Relaxed structures: BaSr2CrF8

One point defect at a time was put into BaSr2CrF8: Sr vacancy; Ba-on-Sr antisite; Cu interstitial. The perfect cell has 36 atoms. Its lattice was held, and the atoms relaxed.

BaSr2CrF8 (P-1), spin-polarized, relaxed in PBEsol:
{"group": "P-1", "cell": {"a": 4.199, "b": 5.775, "c": 8.159, "alpha": 84.25, "beta": 88.51, "gamma": 84.88}, "sites": [["Ba", "1a", 0, 0, 0], ["Cr", "1b", 0, 0, 0.5], ["F", "2i", 0.033, 0.3272, 0.7621], ["F", "2i", 0.0558, 0.1803, 0.2878], ["F", "2i", 0.3752, 0.7702, 0.4775], ["F", "2i", 0.4878, 0.2651, 0.0146], ["Sr", "2i", 0.4901, 0.4767, 0.26]]}

BaSr2CrF8 (P-1), spin-polarized, relaxed in r2SCAN:
{"group": "P-1", "cell": {"a": 4.212, "b": 5.794, "c": 8.186, "alpha": 84.65, "beta": 88.61, "gamma": 84.71}, "sites": [["Ba", "1a", 0, 0, 0], ["Cr", "1b", 0, 0, 0.5], ["F", "2i", 0.0328, 0.3204, 0.7564], ["F", "2i", 0.0527, 0.186, 0.2888], ["F", "2i", 0.3844, 0.7733, 0.4773], ["F", "2i", 0.4845, 0.2672, 0.0132], ["Sr", "2i", 0.4925, 0.4779, 0.2615]]}

BaSr2CrF8 (P-1), spin-polarized, relaxed in r2SCAN+rVV10:
{"group": "P-1", "cell": {"a": 4.184, "b": 5.754, "c": 8.127, "alpha": 84.84, "beta": 88.62, "gamma": 84.61}, "sites": [["Ba", "1a", 0, 0, 0], ["Cr", "1b", 0, 0, 0.5], ["F", "2i", 0.0326, 0.3152, 0.7523], ["F", "2i", 0.0499, 0.1903, 0.2885], ["F", "2i", 0.3916, 0.7757, 0.4769], ["F", "2i", 0.4817, 0.2683, 0.0122], ["Sr", "2i", 0.4941, 0.4785, 0.2625]]}

A neutral Sr vacancy in BaSr2CrF8 (P-1), 36-atom cell, spin-polarized, relaxed in HSE06:
35
Lattice="-4.7394 -5.8123 -0.0479 4.4094 0.7029 8.2176 -7.9833 5.8053 0.0151" pbc="T T T"
F -6.528 1.436 0.042
F -6.546 -4.153 0.076
Ba -4.111 0.32 0.338
F -4.01 3.452 1.491
Sr -6.393 -2.8 2.125
Sr -6.402 2.991 2.061
F -4.056 -4.38 2.205
F -0.215 -0.948 2.538
F -7.918 1.111 2.648
F -5.079 -0.545 2.768
F -3.236 1.207 2.781
F -5.933 4.937 3.656
F -7.438 -1.545 3.846
Cr 0.526 0.353 3.826
F -5.567 1.96 4.046
Cr -4.295 0.501 4.2
F -0.875 1.623 4.248
Cr -8.06 0.243 4.388
F -3.044 -0.835 4.542
F -3.063 -4.419 4.864
F 0.049 -0.822 5.327
F -5.426 -0.269 5.535
F -8.199 1.914 5.537
F -3.574 1.616 5.644
Sr -5.903 3.688 5.939
Sr -2.109 -2.401 5.969
Sr -1.756 3.323 6.051
F -3.746 4.96 6.067
F -4.317 -2.698 6.842
F -6.032 2.037 7.624
F 2.086 -0.554 7.762
F -1.689 -0.792 8.094
Ba -4.14 0.352 8.092
Ba -8.26 0.741 8.176
F -1.752 4.832 8.177

A neutral Sr vacancy in BaSr2CrF8 (P-1), 36-atom cell, spin-polarized, relaxed in PBEsol:
35
Lattice="-4.7015 -5.762 -0.0742 4.3773 0.732 8.1417 -7.8944 5.7345 0.025" pbc="T T T"
F -6.489 -4.106 0.037
Ba -12.532 0.025 -0.048
F -6.48 1.394 0.032
Ba -4.067 0.353 0.333
F -3.969 3.358 1.476
Sr -6.346 2.955 2.048
Sr -6.315 -2.767 2.077
F -4.049 -4.293 2.16
F -0.224 -0.925 2.499
F -5.067 -0.507 2.696
F -7.81 1.118 2.681
F -3.151 1.165 2.726
F -5.869 4.896 3.624
F -7.4 -1.537 3.786
Cr 0.508 0.369 3.794
F -5.461 2.007 4.019
Cr -4.25 0.504 4.132
F -0.883 1.646 4.233
F -3.046 -0.877 4.435
Cr -7.942 0.231 4.377
F -3.072 -4.365 4.849
F 0.021 -0.82 5.281
F -5.408 -0.239 5.459
F -8.076 1.891 5.495
F -3.489 1.564 5.583
Sr -2.054 -2.356 5.884
Sr -5.828 3.683 5.894
Sr -1.727 3.294 6
F -3.676 4.901 6.056
F -4.25 -2.532 6.779
F -5.938 2.019 7.554
F 2.081 -0.491 7.689
Ba -4.086 0.28 7.913
F -1.629 -0.763 7.995
F -1.714 4.79 8.091

A neutral Sr vacancy in BaSr2CrF8 (P-1), 36-atom cell, spin-polarized, relaxed in r2SCAN:
35
Lattice="-4.7245 -5.7862 -0.0502 4.3838 0.713 8.1665 -7.9104 5.7402 0.0135" pbc="T T T"
F -6.497 1.384 -0.002
F -6.517 -4.125 0.059
Ba -4.068 0.355 0.341
F -4.006 3.27 1.457
Sr -6.425 2.938 2.014
Sr -6.318 -2.816 2.116
F -4.068 -4.323 2.215
F -0.252 -0.928 2.54
F -7.871 1.017 2.571
F -5.049 -0.579 2.763
F -3.156 1.15 2.787
F -5.867 4.884 3.603
F -7.456 -1.594 3.789
Cr 0.526 0.351 3.83
F -5.565 1.946 3.963
Cr -4.291 0.513 4.177
Cr -7.987 0.208 4.337
F -0.876 1.615 4.289
F -3.032 -0.782 4.616
F -3.042 -4.409 4.887
F 0.058 -0.838 5.319
F -5.479 -0.225 5.487
F -8.062 1.887 5.466
F -3.636 1.69 5.613
Sr -2.029 -2.376 5.937
Sr -5.788 3.611 5.89
Sr -1.732 3.3 6.001
F -3.678 4.934 6.031
F -4.258 -2.544 6.795
F -5.959 1.998 7.615
F 2.106 -0.535 7.712
Ba -4.096 0.242 7.996
F -1.619 -0.809 8.055
Ba -8.179 0.727 8.115
F -1.721 4.765 8.092

A neutral Sr vacancy in BaSr2CrF8 (P-1), 36-atom cell, spin-polarized, relaxed in r2SCAN+rVV10:
35
Lattice="-4.6984 -5.7499 -0.0391 4.3542 0.6978 8.1081 -7.8533 5.6934 0.0047" pbc="T T T"
F -6.479 -4.089 0.058
Ba -4.039 0.363 0.323
F -3.994 3.197 1.441
Sr -6.413 2.901 1.989
Sr -6.264 -2.806 2.109
F -4.028 -4.284 2.22
F -0.266 -0.919 2.54
F -7.848 0.97 2.514
F -5.044 -0.581 2.724
F -3.11 1.113 2.761
F -5.809 4.836 3.566
F -7.447 -1.619 3.76
Cr 0.536 0.349 3.817
F -5.535 1.925 3.919
Cr -4.269 0.495 4.136
Cr -7.953 0.19 4.296
F -0.865 1.605 4.277
F -3.023 -0.813 4.555
F -2.998 -4.391 4.89
F 0.067 -0.827 5.31
F -5.469 -0.226 5.441
F -7.974 1.876 5.416
F -3.618 1.662 5.576
Sr -5.736 3.552 5.849
Sr -1.992 -2.348 5.904
Sr -1.722 3.269 5.951
F -3.655 4.897 5.987
F -4.223 -2.5 6.748
F -5.913 1.971 7.59
F 2.105 -0.559 7.687
F -1.594 -0.817 7.994
Ba -4.07 0.211 7.963
F -1.706 4.712 8.025
Ba -8.124 0.708 8.066
F -2.113 2.066 8.095

A neutral Ba-on-Sr antisite in BaSr2CrF8 (P-1), 36-atom cell, spin-polarized, relaxed in HSE06:
36
Lattice="-4.7394 -5.8123 -0.0479 4.4094 0.7029 8.2176 -7.9833 5.8053 0.0151" pbc="T T T"
F -10.512 1.497 -0.002
F -6.765 -4.27 0.081
F -6.274 1.545 0.107
F -8.74 -1.697 1.95
F -8.162 4.118 1.892
F -4.58 -1.627 1.992
Sr -6.633 -2.858 2.107
Ba -2.377 -2.874 2.143
Sr -6.094 2.96 2.12
F -4.478 -4.601 2.296
F -8.062 1.237 2.38
F -3.864 1.277 2.379
F -6.872 -1.026 3.903
F -6.472 4.787 3.94
F -2.641 -0.925 3.989
Cr -8.346 0.31 4.097
Cr 0.024 0.328 4.095
Cr -4.169 0.376 4.112
F -5.672 1.703 4.261
F -1.404 1.723 4.296
F -1.866 -4.206 4.355
F -4.482 -0.541 5.825
F -0.248 -0.526 5.84
F -3.892 5.193 5.852
Sr -5.919 3.534 6.039
Sr -2.188 -2.257 6.087
Sr -1.692 3.544 6.088
F -0.065 -3.345 6.219
F -3.801 2.385 6.218
F 0.436 2.446 6.278
F 2.187 -0.824 7.996
F -2.043 -0.858 8.083
Ba -8.308 0.691 8.122
F -1.523 4.954 8.109
Ba -4.059 0.688 8.185
Ba 0.165 0.715 8.201

A neutral Ba-on-Sr antisite in BaSr2CrF8 (P-1), 36-atom cell, spin-polarized, relaxed in PBEsol:
36
Lattice="-4.7015 -5.762 -0.0742 4.3773 0.732 8.1417 -7.8944 5.7345 0.025" pbc="T T T"
F -10.418 1.47 -0.009
F -6.72 -4.235 0.052
F -6.22 1.524 0.099
F -8.649 -1.69 1.914
F -8.074 4.06 1.875
F -4.532 -1.618 1.964
Ba -2.355 -2.856 2.115
Sr -6.566 -2.844 2.066
Sr -6.02 2.918 2.101
F -4.461 -4.553 2.236
F -7.977 1.218 2.345
F -3.839 1.269 2.345
F -6.797 -1.009 3.835
F -2.611 -0.895 3.923
F -6.398 4.753 3.886
Cr -8.253 0.305 4.046
Cr 0.029 0.34 4.051
Cr -4.121 0.382 4.067
F -5.608 1.684 4.234
F -1.842 -4.162 4.315
F -1.382 1.71 4.272
F -4.409 -0.527 5.767
F -0.218 -0.502 5.784
F -3.825 5.149 5.814
Sr -2.17 -2.203 6.011
Sr -5.853 3.526 5.98
Sr -1.664 3.535 6.036
F -0.066 -3.278 6.142
F -3.756 2.386 6.159
F 0.441 2.445 6.216
F 2.187 -0.787 7.92
F -6.178 -0.831 7.968
F -1.999 -0.825 7.997
Ba -8.216 0.699 8.027
Ba -4.007 0.708 8.101
Ba 0.176 0.735 8.122

A neutral Ba-on-Sr antisite in BaSr2CrF8 (P-1), 36-atom cell, spin-polarized, relaxed in r2SCAN:
36
Lattice="-4.7245 -5.7862 -0.0502 4.3838 0.713 8.1665 -7.9104 5.7402 0.0135" pbc="T T T"
F -6.759 -4.244 0.066
F -6.251 1.531 0.09
F -8.092 4.099 1.919
F -8.678 -1.667 1.985
F -4.551 -1.582 2.04
Sr -6.585 -2.856 2.106
Ba -2.363 -2.867 2.142
Sr -6.028 2.921 2.119
F -4.493 -4.553 2.271
F -7.996 1.229 2.368
F -3.854 1.293 2.363
F -6.789 -1.02 3.87
F -2.579 -0.893 3.947
F -6.379 4.757 3.887
Cr -8.282 0.28 4.071
Cr 0.022 0.321 4.062
Cr -4.136 0.361 4.086
F -5.663 1.647 4.249
F -1.899 -4.212 4.347
F -1.422 1.686 4.284
F -4.417 -0.592 5.789
F -0.215 -0.559 5.802
F -3.837 5.109 5.814
Sr -2.195 -2.243 6.031
Sr -5.883 3.501 5.98
Sr -1.677 3.512 6.04
F -0.082 -3.355 6.125
F -3.775 2.323 6.131
F 0.438 2.388 6.19
F -1.999 -0.868 8.047
F 2.195 -0.822 7.956
Ba -8.25 0.662 8.06
Ba -4.026 0.677 8.134
F -6.077 2.182 8.142
F -1.469 4.907 8.07
Ba 0.169 0.712 8.153

A neutral Ba-on-Sr antisite in BaSr2CrF8 (P-1), 36-atom cell, spin-polarized, relaxed in r2SCAN+rVV10:
36
Lattice="-4.6984 -5.7499 -0.0391 4.3542 0.6978 8.1081 -7.8533 5.6934 0.0047" pbc="T T T"
Ba -4.187 -0.004 -0.01
F -6.729 -4.213 0.066
F -6.22 1.522 0.079
F -8.035 4.091 1.931
F -8.62 -1.635 2.007
Ba -2.348 -2.851 2.138
Sr -6.54 -2.838 2.105
F -4.52 -1.545 2.065
Sr -5.981 2.896 2.109
F -4.475 -4.508 2.259
F -3.832 1.299 2.342
F -7.942 1.227 2.35
F -6.72 -1.013 3.85
F -6.302 4.724 3.847
F -2.531 -0.882 3.918
Cr -8.231 0.265 4.046
Cr 0.024 0.313 4.034
Cr -4.107 0.348 4.057
F -5.651 1.609 4.219
F -1.926 -4.208 4.326
F -1.439 1.656 4.254
F -4.376 -0.627 5.753
F -0.203 -0.59 5.766
F -3.81 5.04 5.768
Sr -5.85 3.459 5.925
F -0.089 -3.377 6.049
Sr -2.19 -2.244 5.984
Sr -1.669 3.471 5.987
F -3.753 2.264 6.057
F 0.433 2.328 6.11
F 2.187 -0.834 7.91
F -1.975 -0.882 8.001
Ba -8.199 0.635 8.003
F -1.446 4.854 8.015
Ba -4 0.656 8.079
F -6.049 2.153 8.072

A neutral Cu interstitial in BaSr2CrF8 (P-1), 36-atom cell, spin-polarized, relaxed in HSE06:
37
Lattice="-4.7394 -5.8123 -0.0479 4.4094 0.7029 8.2176 -7.9833 5.8053 0.0151" pbc="T T T"
Ba -4.335 0 0.011
F -6.493 1.448 0.059
F -1.991 1.531 0.259
F -4.633 -1.963 1.606
F -8.641 -1.913 1.826
F -8.287 3.969 1.81
Sr -2.389 -2.94 1.853
Sr -6.166 2.926 2.012
F -4.181 -4.673 2.166
F -8.21 1.102 2.213
Sr -6.592 -3.084 2.304
F -4.036 1.167 2.422
F -6.92 -1.082 3.792
F -6.261 4.803 3.775
Cr -8.417 0.24 3.945
F -3.285 -1.18 4.008
Cu -1.535 -0.307 4.01
F -1.966 -4.203 4.077
Cr -4.6 0.375 4.118
Cr 0.658 0.628 4.073
F -6.006 1.769 4.178
F -4.988 -3.478 4.395
F -5.126 -0.323 5.814
F -3.905 5.219 5.778
F 1.094 0.358 5.911
F -3.855 2.29 5.895
Sr -2.458 -2.628 6.032
Sr -5.948 3.58 6.01
F -0.169 -3.197 6.217
Sr -1.82 3.546 6.16
F 0.25 3.084 7.17
F -1.946 -0.693 7.283
F 2.175 -0.868 8.068
Ba -4.09 0.46 8.066
Ba -8.339 0.697 8.091
F -6.024 2.174 8.107
F -1.68 4.928 8.186

A neutral Cu interstitial in BaSr2CrF8 (P-1), 36-atom cell, spin-polarized, relaxed in PBEsol:
37
Lattice="-4.7015 -5.762 -0.0742 4.3773 0.732 8.1417 -7.8944 5.7345 0.025" pbc="T T T"
Ba -4.324 -0.03 -0.003
F -6.45 1.427 0.066
F -2 1.519 0.26
F -4.621 -1.979 1.556
Sr -2.382 -2.905 1.836
F -8.21 3.947 1.812
F -8.578 -1.862 1.854
Sr -6.106 2.887 1.998
F -4.187 -4.625 2.129
F -8.098 1.105 2.195
Sr -6.551 -3.087 2.275
F -4.028 1.181 2.326
F -3.174 -1.192 3.783
F -6.818 -1.06 3.759
F -6.286 4.73 3.763
Cr -8.322 0.217 3.89
F -1.967 -4.208 3.997
Cu -1.519 -0.172 3.991
Cr -4.439 0.364 4.028
Cr 0.646 0.661 4.056
F -5.84 1.718 4.169
F -4.789 -3.345 4.376
F -4.854 -0.432 5.691
F -3.852 5.159 5.73
Sr -2.507 -2.566 5.921
F 1.133 0.407 5.868
F -3.83 2.296 5.937
Sr -5.901 3.549 5.962
F -0.213 -3.141 6.101
Sr -1.791 3.525 6.111
F -1.933 -0.669 7.186
F 0.236 3.09 7.198
Ba -0.386 -5.018 7.961
F 2.154 -0.836 7.982
Ba -4.048 0.482 7.983
F -5.999 2.159 8.034
F -1.647 4.922 8.086

A neutral Cu interstitial in BaSr2CrF8 (P-1), 36-atom cell, spin-polarized, relaxed in r2SCAN:
37
Lattice="-4.7245 -5.7862 -0.0502 4.3838 0.713 8.1665 -7.9104 5.7402 0.0135" pbc="T T T"
Ba -4.347 -0.042 -0.002
F -6.506 1.419 0.036
F -2.032 1.512 0.274
F -4.639 -1.983 1.602
F -8.245 3.987 1.849
Sr -2.39 -2.922 1.852
F -8.635 -1.839 1.958
Sr -6.138 2.878 2.002
F -4.205 -4.65 2.169
F -8.114 1.11 2.19
Sr -6.584 -3.105 2.302
F -4.064 1.194 2.347
F -3.132 -1.186 3.768
F -6.787 -1.077 3.776
F -6.271 4.733 3.783
Cr -8.331 0.19 3.891
F -1.979 -4.231 4.001
Cu -1.475 -0.204 4.038
Cr -4.491 0.313 4.031
Cr 0.692 0.676 4.083
F -5.942 1.654 4.184
F -4.741 -3.331 4.43
F -4.835 -0.535 5.704
F -3.852 5.116 5.707
Sr -2.588 -2.608 5.947
F 1.231 0.495 5.908
F -3.851 2.223 5.873
Sr -5.926 3.511 5.957
F -0.255 -3.158 6.106
Sr -1.808 3.489 6.115
F -1.953 -0.758 7.283
F 0.206 3.116 7.302
Ba -0.424 -5.051 7.981
F 2.151 -0.886 8.001
Ba -4.088 0.417 8.019
F -6.035 2.125 8.037
F -1.682 4.899 8.103

A neutral Cu interstitial in BaSr2CrF8 (P-1), 36-atom cell, spin-polarized, relaxed in r2SCAN+rVV10:
37
Lattice="-4.6984 -5.7499 -0.0391 4.3542 0.6978 8.1081 -7.8533 5.6934 0.0047" pbc="T T T"
Ba -4.321 -0.048 0
F -6.484 1.401 0.017
F -2.035 1.498 0.272
F -4.605 -1.974 1.603
Sr -2.368 -2.91 1.843
F -8.195 3.989 1.857
F -8.591 -1.804 2.002
Sr -6.102 2.85 1.982
F -4.197 -4.624 2.16
F -8.062 1.113 2.159
Sr -6.543 -3.096 2.299
F -4.042 1.197 2.327
F -3.098 -1.197 3.719
F -6.702 -1.068 3.746
F -6.21 4.691 3.747
Cr -8.267 0.173 3.852
F -1.97 -4.204 3.972
Cu -1.455 -0.213 4.029
Cr -4.46 0.292 3.999
Cr 0.701 0.674 4.059
F -5.936 1.611 4.155
F -4.705 -3.299 4.417
F -3.818 5.04 5.645
F -4.772 -0.585 5.662
F -3.829 2.154 5.786
Sr -2.599 -2.592 5.909
F 1.268 0.515 5.878
Sr -5.888 3.463 5.897
F -0.269 -3.141 6.044
Sr -1.8 3.434 6.056
F -1.934 -0.797 7.285
F 0.194 3.112 7.3
Ba -0.438 -5.022 7.911
F 2.143 -0.9 7.94
Ba -4.072 0.376 7.971
F -6.003 2.084 7.964
F -1.684 4.848 8.035
